Hexagonal HfCo3C2 from first principles

HfCo3C2 was modelled from HfCo3B2 (P6/mmm) by replacing B by C.

How was it computed?
VASP relaxed the cell in PBE, with PBE PAW potentials (C, Co, Hf_pv), a 520 eV cutoff, Gaussian smearing of 0.1 eV. A copy was also relaxed with the machine-learned potential MACE-MPA-0.

Computing times, on virtual CPUs of a shared server
Method | k-points | One run
PBE (VASP) | 9×9×12 | 59 s on 1 CPU
MACE-MPA-0 | n/a | under 1 s on 1 CPU
One run is the wall time to compute the 6-atom cell from scratch, at fixed geometry with those k-points, plus any analysis of its bands, orbitals and charges, which differs between methods.

A machine-learned potential finds that this structure, once disturbed, distorts and gains at least 18 meV per atom. The density of states is a broadened average over interpolated bands, and can be 20% or more from the value at the Fermi level itself. The properties listed below are for a state with no moment on Co. The formation energy's elemental references include diamond-cubic C.

Where are the atoms?
The crystal is hexagonal, P6/mmm (No. 191), with a = 4.816 Å, c = 2.922 Å. Its sites are C 2c (1/3, 2/3, 0); Co 3g (0, 1/2, 1/2); Hf 1a (0, 0, 0).

What does the calculation predict?
Property | Method and value
Formation energy (eV/atom) | PBE gives −0.121, MACE-MPA-0 gives −0.165
Volume per atom (Å³) | PBE gives 9.78, MACE-MPA-0 gives 9.46
Bulk modulus (GPa) | MACE-MPA-0 gives 316
Density of states at E_F (states/eV per atom) | PBE gives 0.66
Highest phonon at Γ (cm⁻¹) | PBE gives 614, MACE-MPA-0 gives 644

It has no band gap in PBE, and the states at the Fermi level are mainly Co d.

What is known of its stability?
At 0 K, PBE finds no imaginary vibration at the zone centre, though MACE-MPA-0 finds it unstable, with imaginary vibration in a supercell of 48 atoms (down to 110i cm⁻¹).